Relaxed structures: HfSi

Shear strain was applied to HfSi between [010] and [100]. The strain is the decrease of the right angle between them, in hundredths of a radian. Only the atoms relaxed in the strained cells.

HfSi (Pnma), relaxed in optPBE-vdW (VASP):
{"group": "Pnma", "cell": {"a": 6.926, "b": 3.803, "c": 5.263}, "sites": [["Hf", "4c", 0.1755, 0.25, 0.1262], ["Si", "4c", 0.044, 0.25, 0.6412]]}

HfSi (Pnma), +1.12% shear strain between [010] and [100], relaxed in r2SCAN (our DFT code):
{"group": "P2_1/c", "cell": {"a": 3.774, "b": 5.226, "c": 6.864, "beta": 90.64}, "sites": [["Hf", "4e", 0.25, 0.126, 0.8245], ["Si", "4e", 0.2501, 0.6391, 0.9571]]}

HfSi (Pnma), +1.12% shear strain between [010] and [100], relaxed in PBEsol (our DFT code):
{"group": "P2_1/c", "cell": {"a": 3.758, "b": 5.202, "c": 6.823, "beta": 90.64}, "sites": [["Hf", "4e", 0.2501, 0.1264, 0.8245], ["Si", "4e", 0.25, 0.6402, 0.9569]]}

HfSi (Pnma), +1.12% shear strain between [010] and [100], relaxed in optPBE-vdW (VASP):
{"group": "P2_1/c", "cell": {"a": 3.803, "b": 5.262, "c": 6.926, "beta": 90.64}, "sites": [["Hf", "4e", 0.2499, 0.1262, 0.8245], ["Si", "4e", 0.2502, 0.6412, 0.956]]}

HfSi (Pnma), +1.12% shear strain between [010] and [100], relaxed in HSE06 (our DFT code):
{"group": "P2_1/c", "cell": {"a": 3.778, "b": 5.232, "c": 6.874, "beta": 90.64}, "sites": [["Hf", "4e", 0.2499, 0.126, 0.8246], ["Si", "4e", 0.2501, 0.6398, 0.9568]]}

HfSi (Pnma), +1.12% shear strain between [010] and [100], relaxed in HSE12s (our DFT code):
{"group": "P2_1/c", "cell": {"a": 3.776, "b": 5.233, "c": 6.88, "beta": 90.64}, "sites": [["Hf", "4e", 0.2499, 0.1257, 0.8246], ["Si", "4e", 0.2501, 0.6393, 0.9569]]}

HfSi (Pnma), +2.25% shear strain between [010] and [100], relaxed in r2SCAN (our DFT code):
{"group": "P2_1/c", "cell": {"a": 3.774, "b": 5.226, "c": 6.865, "beta": 91.29}, "sites": [["Hf", "4e", 0.2499, 0.1259, 0.8246], ["Si", "4e", 0.2501, 0.639, 0.9571]]}

HfSi (Pnma), +2.25% shear strain between [010] and [100], relaxed in PBEsol (our DFT code):
{"group": "P2_1/c", "cell": {"a": 3.759, "b": 5.202, "c": 6.823, "beta": 91.29}, "sites": [["Hf", "4e", 0.2501, 0.1263, 0.8245], ["Si", "4e", 0.25, 0.6401, 0.9569]]}

HfSi (Pnma), +2.25% shear strain between [010] and [100], relaxed in optPBE-vdW (VASP):
{"group": "P2_1/c", "cell": {"a": 3.804, "b": 5.262, "c": 6.927, "beta": 91.29}, "sites": [["Hf", "4e", 0.2499, 0.1261, 0.8246], ["Si", "4e", 0.2504, 0.6411, 0.956]]}

HfSi (Pnma), +2.25% shear strain between [010] and [100], relaxed in HSE06 (our DFT code):
{"group": "P2_1/c", "cell": {"a": 3.778, "b": 5.232, "c": 6.875, "beta": 91.29}, "sites": [["Hf", "4e", 0.2499, 0.1259, 0.8246], ["Si", "4e", 0.2502, 0.6397, 0.9568]]}

HfSi (Pnma), +2.25% shear strain between [010] and [100], relaxed in HSE12s (our DFT code):
{"group": "P2_1/c", "cell": {"a": 3.776, "b": 5.233, "c": 6.88, "beta": 91.29}, "sites": [["Hf", "4e", 0.2499, 0.1257, 0.8247], ["Si", "4e", 0.2502, 0.6393, 0.9569]]}

HfSi (Pnma), +3.38% shear strain between [010] and [100], relaxed in r2SCAN (our DFT code):
{"group": "P2_1/c", "cell": {"a": 3.774, "b": 5.226, "c": 6.865, "beta": 91.94}, "sites": [["Hf", "4e", 0.2499, 0.1257, 0.8246], ["Si", "4e", 0.2502, 0.6388, 0.9571]]}

HfSi (Pnma), +3.38% shear strain between [010] and [100], relaxed in PBEsol (our DFT code):
{"group": "P2_1/c", "cell": {"a": 3.759, "b": 5.202, "c": 6.824, "beta": 91.94}, "sites": [["Hf", "4e", 0.2502, 0.1261, 0.8246], ["Si", "4e", 0.25, 0.6399, 0.957]]}

HfSi (Pnma), +3.38% shear strain between [010] and [100], relaxed in optPBE-vdW (VASP):
{"group": "P2_1/c", "cell": {"a": 3.804, "b": 5.262, "c": 6.927, "beta": 91.94}, "sites": [["Hf", "4e", 0.2498, 0.1259, 0.8247], ["Si", "4e", 0.2505, 0.6409, 0.9561]]}

HfSi (Pnma), +3.38% shear strain between [010] and [100], relaxed in r2SCAN+SOC (our DFT code):
{"group": "P2_1/c", "cell": {"a": 3.771, "b": 5.222, "c": 6.862, "beta": 91.94}, "sites": [["Hf", "4e", 0.25, 0.1256, 0.8246], ["Si", "4e", 0.2502, 0.6391, 0.9571]]}

HfSi (Pnma), +3.38% shear strain between [010] and [100], relaxed in HSE06 (our DFT code):
{"group": "P2_1/c", "cell": {"a": 3.779, "b": 5.232, "c": 6.875, "beta": 91.94}, "sites": [["Hf", "4e", 0.2498, 0.1258, 0.8247], ["Si", "4e", 0.2503, 0.6396, 0.9569]]}

HfSi (Pnma), +3.38% shear strain between [010] and [100], relaxed in HSE12s (our DFT code):
{"group": "P2_1/c", "cell": {"a": 3.776, "b": 5.233, "c": 6.881, "beta": 91.94}, "sites": [["Hf", "4e", 0.2498, 0.1255, 0.8247], ["Si", "4e", 0.2503, 0.6391, 0.9569]]}
